Computed properties of TaV4W (F-43m)

This crystal was derived from TiV4W (F-43m) by replacing Ti by Ta.

How was it computed?
The geometry is from r2SCAN (our DFT code, 500 eV cutoff) under symmetry constraints. Values from the hybrid HSE06 (our DFT code) follow a separate relaxation.

Computing times, on virtual CPUs of a shared AMD EPYC server
Method | k-points | One run
r2SCAN (our DFT code) | 9×9×9 | 37 s on 1 CPU
r2SCAN+SOC (our DFT code) | 9×9×9 | 67 s on 1 CPU
TM (VASP) | 9×9×9 | not given
HSE03 (our DFT code) | 7×7×7 | 47 s on 4 CPUs
HSE06 (our DFT code) | 7×7×7 | 52 s on 4 CPUs
PBEsol+DMFT (w2dynamics) | 14×14×14 | not given
One run is the wall time to compute the 6-atom cell from scratch, at fixed geometry with those k-points, plus any analysis of its bands, orbitals and charges, which differs between methods. DMFT's k-points and times are for primitive cells, which can have fewer atoms, and one run covers its bands and all the iterations of its loop.

The plasma energy is the unscreened one, from the bands' slopes on the Fermi surface, which was sampled on a fine grid of its own, and not on the k-mesh. It is not the plasmon's energy, which is shifted by transitions between bands. Among metals that have been measured, Drude fits to optical data mostly come within 10% of such values for simple and noble metals. They are up to about 40% lower for transition metals and their compounds, and lower still for strongly correlated ones. Spin-orbit coupling can matter with Ta and W: in tests on metals with 5d elements, it lowered the plasma energy by 5% typically and 17% at most. The resistivity is only the part that phonons cause in a perfect, ordered crystal, by the Boltzmann equation with harmonic phonons and no thermal expansion. In tests, half of 74 compounds measured 1.1 to 2 times r2SCAN's value, or 1.2 to 2.1 times PBEsol's, in part from their defects. A quarter measured more, carbides often several times as much, and a few about a third less than was computed. Spin-orbit coupling is left out, and can matter with Ta or W: in tests with Ta, W, Re, Ir and Pt, leaving it out put the resistivity 4 to 36% low. HSE06 tends to make a metal's bands too wide and its moments too large, so a GGA is often nearer to measurement.

Where are the atoms?
The crystal is cubic, F-43m (No. 216), with a = 7.029 Å. Its sites are Ta 4a (0, 0, 0); V 16e (0.125, 0.125, 0.625); W 4c (1/4, 1/4, 1/4).

What is known of its stability?
At 0 K, r2SCAN finds no imaginary vibration in a supercell of 162 atoms.

What does the calculation predict?
Formation energy (eV/atom): r2SCAN gives −0.131, HSE06 gives −0.192
Volume per atom (Å³): r2SCAN gives 14.47, HSE06 gives 14.30
Resistivity from phonons at 300 K (mean over directions), in μΩ cm: r2SCAN gives 11
Drude plasma energy (mean over directions), in eV: r2SCAN gives 3.40

It has no band gap in r2SCAN, and the states at the Fermi level are mainly V d. It has none in HSE03 or HSE06 either. Dynamical mean-field theory (PBEsol+DMFT in w2dynamics; U = 4.9 eV and J = 0.64 eV on V d) describes the paramagnet at 600 K. Such results depend on U and J. The paramagnet is a Fermi liquid. It has a mass enhancement of 1.2 and no large unscreened d moment.